Crystal record: SrCd4La (F-43m)

SrCd4La was derived from BaMg4La (F-43m; itself made from LaRh2 by substitution) by replacing Mg by Cd, then replacing Ba by Sr.

How was it computed?
VASP relaxed the cell in PBEsol, with PBE PAW potentials (Sr_sv, Cd, La), a 450 eV cutoff, Gaussian smearing of 0.1 eV. A copy was also relaxed with the machine-learned potential PET-MAD-S 1.6.

Computing times, on virtual CPUs of a shared server
Method | k-points | One run
PBEsol (VASP) | 7×7×7 | 77 s on 1 CPU
r2SCAN (VASP) | 7×7×7 | 3 min on 2 CPUs
PET-MAD-S 1.6 | n/a | under 1 s on 1 CPU
One run is the wall time to compute the 6-atom cell from scratch, at fixed geometry with those k-points, plus any analysis of its bands, orbitals and charges, which differs between methods.

The density of states is a broadened average over interpolated bands, and can be 20% or more from the value at the Fermi level itself.

Where are the atoms?
data_SrCd4La
_symmetry_space_group_name_H-M 'F-43m'
_symmetry_Int_Tables_number 216
_cell_length_a 8.506
_cell_length_b 8.506
_cell_length_c 8.506
_cell_angle_alpha 90
_cell_angle_beta 90
_cell_angle_gamma 90
loop_
_atom_site_label
_atom_site_fract_x
_atom_site_fract_y
_atom_site_fract_z
Cd1 0.1244 0.1244 0.3756
Sr1 0 0 0
La1 0.25 0.25 0.75

What does the calculation predict?
Property | Method and value
Formation energy (eV/atom) | PBEsol gives −0.322, PET-MAD-S 1.6 gives −0.358
Volume per atom (Å³) | PBEsol gives 25.64, PET-MAD-S 1.6 gives 26.30
Bulk modulus (GPa) | PET-MAD-S 1.6 gives 51
Density of states at E_F (states/eV per atom) | PBEsol gives 0.55

It has no band gap in PBEsol, and the states at the Fermi level are mainly Cd p and La d.

What is known of its stability?
At 0 K, PET-MAD-S 1.6 finds no imaginary vibration in a supercell of 48 atoms.